Relaxed structures: ZnGa2O4

Biaxial strain was applied to ZnGa2O4 in the (001) plane. Positive strain is tensile. The atoms and the rest of the lattice relaxed, so that the only stress is the imposed one.

ZnGa2O4 (Fd-3m), +0.5% biaxial strain in the (001) plane, relaxed in HSE06 (VASP):
{"group": "I4_1/amd", "origin": 2, "cell": {"a": 5.935, "c": 8.306}, "sites": [["Ga", "8d", 0, 0, 0.5], ["O", "16h", 0, 0.0248, 0.2613], ["Zn", "4a", 0, 0.25, 0.875]]}

ZnGa2O4 (Fd-3m), +0.5% biaxial strain in the (001) plane, relaxed in PBEsol (VASP):
{"group": "I4_1/amd", "origin": 2, "cell": {"a": 5.935, "c": 8.302}, "sites": [["Ga", "8d", 0, 0, 0.5], ["O", "16h", 0, 0.0237, 0.2606], ["Zn", "4a", 0, 0.25, 0.875]]}

ZnGa2O4 (Fd-3m), +0.5% biaxial strain in the (001) plane, relaxed in r2SCAN (VASP):
{"group": "I4_1/amd", "origin": 2, "cell": {"a": 5.933, "c": 8.3}, "sites": [["Ga", "8d", 0, 0, 0.5], ["O", "16h", 0, 0.024, 0.2608], ["Zn", "4a", 0, 0.25, 0.875]]}

ZnGa2O4 (Fd-3m), +1% biaxial strain in the (001) plane, relaxed in HSE06 (VASP):
{"group": "I4_1/amd", "origin": 2, "cell": {"a": 5.965, "c": 8.257}, "sites": [["Ga", "8d", 0, 0, 0.5], ["O", "16h", 0, 0.0256, 0.2605], ["Zn", "4a", 0, 0.25, 0.875]]}

ZnGa2O4 (Fd-3m), +1% biaxial strain in the (001) plane, relaxed in PBEsol (VASP):
{"group": "I4_1/amd", "origin": 2, "cell": {"a": 5.965, "c": 8.253}, "sites": [["Ga", "8d", 0, 0, 0.5], ["O", "16h", 0, 0.0246, 0.2598], ["Zn", "4a", 0, 0.25, 0.875]]}

ZnGa2O4 (Fd-3m), +1% biaxial strain in the (001) plane, relaxed in r2SCAN (VASP):
{"group": "I4_1/amd", "origin": 2, "cell": {"a": 5.962, "c": 8.251}, "sites": [["Ga", "8d", 0, 0, 0.5], ["O", "16h", 0, 0.0249, 0.2599], ["Zn", "4a", 0, 0.25, 0.875]]}

ZnGa2O4 (Fd-3m), +1.5% biaxial strain in the (001) plane, relaxed in HSE06 (VASP):
{"group": "I4_1/amd", "origin": 2, "cell": {"a": 5.994, "c": 8.209}, "sites": [["Ga", "8c", 0, 0, 0], ["O", "16h", 0, 0.0264, 0.7598], ["Zn", "4b", 0, 0.25, 0.375]]}

ZnGa2O4 (Fd-3m), +1.5% biaxial strain in the (001) plane, relaxed in PBEsol (VASP):
{"group": "I4_1/amd", "origin": 2, "cell": {"a": 5.994, "c": 8.203}, "sites": [["Ga", "8d", 0, 0, 0.5], ["O", "16h", 0, 0.0255, 0.259], ["Zn", "4a", 0, 0.25, 0.875]]}

ZnGa2O4 (Fd-3m), +1.5% biaxial strain in the (001) plane, relaxed in r2SCAN (VASP):
{"group": "I4_1/amd", "origin": 2, "cell": {"a": 5.992, "c": 8.202}, "sites": [["Ga", "8d", 0, 0, 0.5], ["O", "16h", 0, 0.0258, 0.2591], ["Zn", "4a", 0, 0.25, 0.875]]}

ZnGa2O4 (Fd-3m), +1.5% biaxial strain in the (001) plane, other dimensions held, relaxed in HSE06 (VASP):
{"group": "I4_1/amd", "origin": 2, "cell": {"a": 5.994, "c": 8.352}, "sites": [["Ga", "8c", 0, 0, 0], ["O", "16h", 0, 0.0256, 0.7614], ["Zn", "4b", 0, 0.25, 0.375]]}

ZnGa2O4 (Fd-3m), +1.5% biaxial strain in the (001) plane, other dimensions held, relaxed in PBEsol (VASP):
{"group": "I4_1/amd", "origin": 2, "cell": {"a": 5.994, "c": 8.352}, "sites": [["Ga", "8d", 0, 0, 0.5], ["O", "16h", 0, 0.0245, 0.2607], ["Zn", "4a", 0, 0.25, 0.875]]}

ZnGa2O4 (Fd-3m), +1.5% biaxial strain in the (001) plane, other dimensions held, relaxed in r2SCAN (VASP):
{"group": "I4_1/amd", "origin": 2, "cell": {"a": 5.992, "c": 8.348}, "sites": [["Ga", "8d", 0, 0, 0.5], ["O", "16h", 0, 0.0249, 0.2609], ["Zn", "4a", 0, 0.25, 0.875]]}
